Relaxed structures: InGa6AlN8

Biaxial strain was applied to InGa6AlN8 in the (010) plane. Positive strain is tensile. Indices refer to the conventional cell of the ordered crystal (Pm). The atoms and the rest of the lattice relaxed, so that the only stress is the imposed one.

InGa6AlN8 (Pm), -1% biaxial strain in the (010) plane, relaxed in PBEsol:
{"group": "Pm", "cell": {"a": 5.173, "b": 3.233, "c": 11.064, "beta": 90.12}, "sites": [["Al", "1b", 0.9964, 0.5, 0.166], ["Ga", "1a", 0.0001, 0, 0.9273], ["Ga", "1a", 0.4988, 0, 0.0863], ["Ga", "1a", 0.5026, 0, 0.578], ["Ga", "1a", 0.9985, 0, 0.4057], ["Ga", "1b", 0.499, 0.5, 0.3305], ["Ga", "1b", 0.5009, 0.5, 0.839], ["In", "1b", 0.0003, 0.5, 0.6683], ["N", "1a", 0.3754, 0, 0.4121], ["N", "1a", 0.3765, 0, 0.9189], ["N", "1a", 0.8699, 0, 0.5663], ["N", "1a", 0.8788, 0, 0.0929], ["N", "1b", 0.3655, 0.5, 0.1648], ["N", "1b", 0.4116, 0.5, 0.6677], ["N", "1b", 0.8744, 0.5, 0.8507], ["N", "1b", 0.8761, 0.5, 0.3254]]}

InGa6AlN8 (Pm), -0.5% biaxial strain in the (010) plane, relaxed in PBEsol:
{"group": "Pm", "cell": {"a": 5.199, "b": 3.221, "c": 11.12, "beta": 90.12}, "sites": [["Al", "1b", 0.9967, 0.5, 0.1662], ["Ga", "1a", 0.0003, 0, 0.9273], ["Ga", "1a", 0.4991, 0, 0.0862], ["Ga", "1a", 0.5032, 0, 0.578], ["Ga", "1a", 0.9988, 0, 0.406], ["Ga", "1b", 0.4993, 0.5, 0.3304], ["Ga", "1b", 0.5013, 0.5, 0.8388], ["In", "1b", 0.001, 0.5, 0.6685], ["N", "1a", 0.375, 0, 0.4126], ["N", "1a", 0.376, 0, 0.9193], ["N", "1a", 0.8694, 0, 0.5659], ["N", "1a", 0.8785, 0, 0.0924], ["N", "1b", 0.3652, 0.5, 0.1653], ["N", "1b", 0.411, 0.5, 0.668], ["N", "1b", 0.874, 0.5, 0.8501], ["N", "1b", 0.8758, 0.5, 0.3251]]}

InGa6AlN8 (Pm), +0.5% biaxial strain in the (010) plane, relaxed in PBEsol:
{"group": "Pm", "cell": {"a": 5.252, "b": 3.2, "c": 11.232, "beta": 90.12}, "sites": [["Al", "1b", 0.9972, 0.5, 0.1665], ["Ga", "1a", 0.0006, 0, 0.9274], ["Ga", "1a", 0.4995, 0, 0.086], ["Ga", "1a", 0.5044, 0, 0.5778], ["Ga", "1a", 0.9993, 0, 0.4066], ["Ga", "1b", 0.4999, 0.5, 0.3303], ["Ga", "1b", 0.5021, 0.5, 0.8386], ["In", "1b", 0.0023, 0.5, 0.6687], ["N", "1a", 0.3744, 0, 0.4135], ["N", "1a", 0.3753, 0, 0.9201], ["N", "1a", 0.8685, 0, 0.5653], ["N", "1a", 0.8779, 0, 0.0914], ["N", "1b", 0.3648, 0.5, 0.1662], ["N", "1b", 0.41, 0.5, 0.6687], ["N", "1b", 0.8732, 0.5, 0.8489], ["N", "1b", 0.8753, 0.5, 0.3244]]}

InGa6AlN8 (Pm), +1% biaxial strain in the (010) plane, relaxed in PBEsol:
{"group": "Pm", "cell": {"a": 5.278, "b": 3.19, "c": 11.288, "beta": 90.12}, "sites": [["Al", "1b", 0.9974, 0.5, 0.1666], ["Ga", "1a", 0.0008, 0, 0.9274], ["Ga", "1a", 0.4997, 0, 0.0859], ["Ga", "1a", 0.505, 0, 0.5777], ["Ga", "1a", 0.9996, 0, 0.4068], ["Ga", "1b", 0.5001, 0.5, 0.3302], ["Ga", "1b", 0.5024, 0.5, 0.8384], ["In", "1b", 0.0029, 0.5, 0.6687], ["N", "1a", 0.3741, 0, 0.4139], ["N", "1a", 0.375, 0, 0.9204], ["N", "1a", 0.8681, 0, 0.565], ["N", "1a", 0.8777, 0, 0.091], ["N", "1b", 0.3646, 0.5, 0.1666], ["N", "1b", 0.4096, 0.5, 0.6689], ["N", "1b", 0.8729, 0.5, 0.8484], ["N", "1b", 0.8751, 0.5, 0.324]]}

InGa6AlN8 (Pm), +1% biaxial strain in the (010) plane, other dimensions held, relaxed in PBEsol:
{"group": "Pm", "cell": {"a": 5.278, "b": 3.21, "c": 11.288, "beta": 90.12}, "sites": [["Al", "1b", 0.9972, 0.5, 0.1665], ["Ga", "1a", 0.0005, 0, 0.9273], ["Ga", "1a", 0.4995, 0, 0.0859], ["Ga", "1a", 0.5047, 0, 0.5778], ["Ga", "1a", 0.9993, 0, 0.4067], ["Ga", "1b", 0.4999, 0.5, 0.3303], ["Ga", "1b", 0.5022, 0.5, 0.8385], ["In", "1b", 0.0024, 0.5, 0.6685], ["N", "1a", 0.3744, 0, 0.4136], ["N", "1a", 0.3752, 0, 0.9201], ["N", "1a", 0.8684, 0, 0.5653], ["N", "1a", 0.878, 0, 0.0913], ["N", "1b", 0.3648, 0.5, 0.1663], ["N", "1b", 0.4097, 0.5, 0.6687], ["N", "1b", 0.8732, 0.5, 0.8487], ["N", "1b", 0.8754, 0.5, 0.3243]]}
